Relaxed structures: Hf3ZrSe8

The amount of I in Hf3ZrSe8 was varied, by putting it in place of one Se atom (site 1 of 4) in cells of 36 and 12 atoms. In each cell the atoms and the lattice relaxed.

I substituting for Se (site 1 of 4) in Hf3ZrSe8 (P-3m1), 4.17% I, spin-polarized, relaxed in PBE+D3(BJ) (VASP):
{"group": "P31m", "cell": {"a": 6.444, "c": 24.539}, "sites": [["Hf", "3c", 0, 0.3329, 0.7463], ["Hf", "3c", 0, 0.3333, 0.4989], ["Hf", "3c", 0, 0.3335, 0.2514], ["I", "1a", 0, 0, 0.927], ["Se", "1a", 0, 0, 0.1869], ["Se", "1a", 0, 0, 0.4344], ["Se", "1a", 0, 0, 0.682], ["Se", "2b", "1/3", "2/3", 0.1867], ["Se", "2b", "1/3", "2/3", 0.4344], ["Se", "2b", "1/3", "2/3", 0.682], ["Se", "2b", "1/3", "2/3", 0.9377], ["Se", "3c", 0, 0.6647, 0.8111], ["Se", "3c", 0, 0.6667, 0.5634], ["Se", "3c", 0, 0.6667, 0.3158], ["Se", "3c", 0, 0.6756, 0.07], ["Zr", "3c", 0, 0.3515, 0.0057]]}

I substituting for Se (site 1 of 4) in Hf3ZrSe8 (P-3m1), 12.5% I, relaxed in PBE+D3(BJ) (VASP):
12
Lattice="3.7237 0 0 -1.8619 3.2248 0 0 0 24.7962" pbc="T T T"
Zr 0 0 0.278
Se 0 2.15 1.85
Se 1.862 1.075 4.701
Hf 0 0 6.285
Se 0 2.15 7.862
Se 1.862 1.075 10.773
Hf 0 0 12.353
Se 0 2.15 13.934
Se 1.862 1.075 16.845
Hf 0 0 18.416
Se 0 2.15 20.016
I 1.862 1.075 23.066
